Relaxed structures: NiO2

Shear strain was applied to NiO2 between [11-20] and [0001]. The strain is the decrease of the right angle between them, in hundredths of a radian. Only the atoms relaxed in the strained cells.

NiO2 (P-3m1), +1.5% shear strain between [11-20] and [0001], relaxed in HSE06+D3 (VASP) (doubtful: two programs disagree under rVV10):
{"group": "P-1", "cell": {"a": 2.761, "b": 2.761, "c": 4.589, "alpha": 90.43, "beta": 90.43, "gamma": 120.0}, "sites": [["Ni", "1a", 0, 0, 0], ["O", "2i", 0.3385, 0.6718, 0.2031]]}

NiO2 (P-3m1), +1.5% shear strain between [11-20] and [0001], relaxed in rVV10 (our DFT code) (doubtful: it relaxed to a cell whose proportions differ from the given one's by over 8%):
{"group": "P-1", "cell": {"a": 2.843, "b": 2.843, "c": 4.283, "alpha": 90.43, "beta": 90.43, "gamma": 120.0}, "sites": [["Ni", "1a", 0, 0, 0], ["O", "2i", 0.3382, 0.6715, 0.2215]]}

NiO2 (P-3m1), +1.5% shear strain between [11-20] and [0001], relaxed in r2SCAN+D3(BJ) (our DFT code) (doubtful: two programs disagree under rVV10):
{"group": "P-1", "cell": {"a": 2.773, "b": 2.773, "c": 4.394, "alpha": 90.43, "beta": 90.43, "gamma": 120.0}, "sites": [["Ni", "1a", 0, 0, 0], ["O", "2i", 0.3383, 0.6716, 0.2137]]}

NiO2 (P-3m1), +1.5% shear strain between [11-20] and [0001], relaxed in LDA+U (SIESTA) (doubtful: it relaxed to a cell whose proportions differ from the given one's by over 8%):
{"group": "P-1", "cell": {"a": 2.757, "b": 2.757, "c": 4.126, "alpha": 90.43, "beta": 90.43, "gamma": 120.0}, "sites": [["Ni", "1a", 0, 0, 0], ["O", "2i", 0.3382, 0.6715, 0.2269]]}

NiO2 (P-3m1), +3% shear strain between [11-20] and [0001], relaxed in HSE06+D3 (VASP) (doubtful: two programs disagree under rVV10):
{"group": "P-1", "cell": {"a": 2.761, "b": 2.761, "c": 4.59, "alpha": 90.86, "beta": 90.86, "gamma": 119.99}, "sites": [["Ni", "1a", 0, 0, 0], ["O", "2i", 0.3434, 0.6767, 0.2031]]}

NiO2 (P-3m1), +3% shear strain between [11-20] and [0001], relaxed in rVV10 (our DFT code) (doubtful: it relaxed to a cell whose proportions differ from the given one's by over 8%):
{"group": "P-1", "cell": {"a": 2.843, "b": 2.843, "c": 4.283, "alpha": 90.86, "beta": 90.86, "gamma": 119.99}, "sites": [["Ni", "1a", 0, 0, 0], ["O", "2i", 0.343, 0.6763, 0.2215]]}

NiO2 (P-3m1), +3% shear strain between [11-20] and [0001], relaxed in r2SCAN+D3(BJ) (our DFT code) (doubtful: two programs disagree under rVV10):
{"group": "P-1", "cell": {"a": 2.773, "b": 2.773, "c": 4.394, "alpha": 90.86, "beta": 90.86, "gamma": 119.99}, "sites": [["Ni", "1a", 0, 0, 0], ["O", "2i", 0.3432, 0.6765, 0.2137]]}

NiO2 (P-3m1), +3% shear strain between [11-20] and [0001], relaxed in LDA+U (SIESTA) (doubtful: it relaxed to a cell whose proportions differ from the given one's by over 8%):
{"group": "P-1", "cell": {"a": 2.757, "b": 2.757, "c": 4.127, "alpha": 90.86, "beta": 90.86, "gamma": 119.99}, "sites": [["Ni", "1a", 0, 0, 0], ["O", "2i", 0.3431, 0.6764, 0.2269]]}

NiO2 (P-3m1), +4.5% shear strain between [11-20] and [0001], relaxed in HSE06+D3 (VASP) (doubtful: two programs disagree under rVV10):
{"group": "P-1", "cell": {"a": 2.761, "b": 2.761, "c": 4.59, "alpha": 91.3, "beta": 91.3, "gamma": 119.98}, "sites": [["Ni", "1a", 0, 0, 0], ["O", "2i", 0.3484, 0.6816, 0.2032]]}

NiO2 (P-3m1), +4.5% shear strain between [11-20] and [0001], relaxed in rVV10 (our DFT code) (doubtful: it relaxed to a cell whose proportions differ from the given one's by over 8%):
{"group": "P-1", "cell": {"a": 2.843, "b": 2.843, "c": 4.284, "alpha": 91.29, "beta": 91.29, "gamma": 119.99}, "sites": [["Ni", "1a", 0, 0, 0], ["O", "2i", 0.3478, 0.681, 0.2216]]}

NiO2 (P-3m1), +4.5% shear strain between [11-20] and [0001], relaxed in r2SCAN+D3(BJ) (our DFT code) (doubtful: two programs disagree under rVV10):
{"group": "P-1", "cell": {"a": 2.773, "b": 2.773, "c": 4.394, "alpha": 91.29, "beta": 91.29, "gamma": 119.99}, "sites": [["Ni", "1a", 0, 0, 0], ["O", "2i", 0.3482, 0.6814, 0.2137]]}

NiO2 (P-3m1), +4.5% shear strain between [11-20] and [0001], relaxed in LDA (Quantum ESPRESSO) (doubtful: it relaxed to a cell whose proportions differ from the given one's by over 8%):
{"group": "P-1", "cell": {"a": 2.766, "b": 2.766, "c": 4.173, "alpha": 91.29, "beta": 91.29, "gamma": 119.99}, "sites": [["Ni", "1a", 0, 0, 0], ["O", "2i", 0.3479, 0.6811, 0.2214]]}

NiO2 (P-3m1), +4.5% shear strain between [11-20] and [0001], relaxed in LDA+U (SIESTA) (doubtful: it relaxed to a cell whose proportions differ from the given one's by over 8%):
{"group": "P-1", "cell": {"a": 2.757, "b": 2.757, "c": 4.127, "alpha": 91.29, "beta": 91.29, "gamma": 119.99}, "sites": [["Ni", "1a", 0, 0, 0], ["O", "2i", 0.348, 0.6812, 0.2269]]}
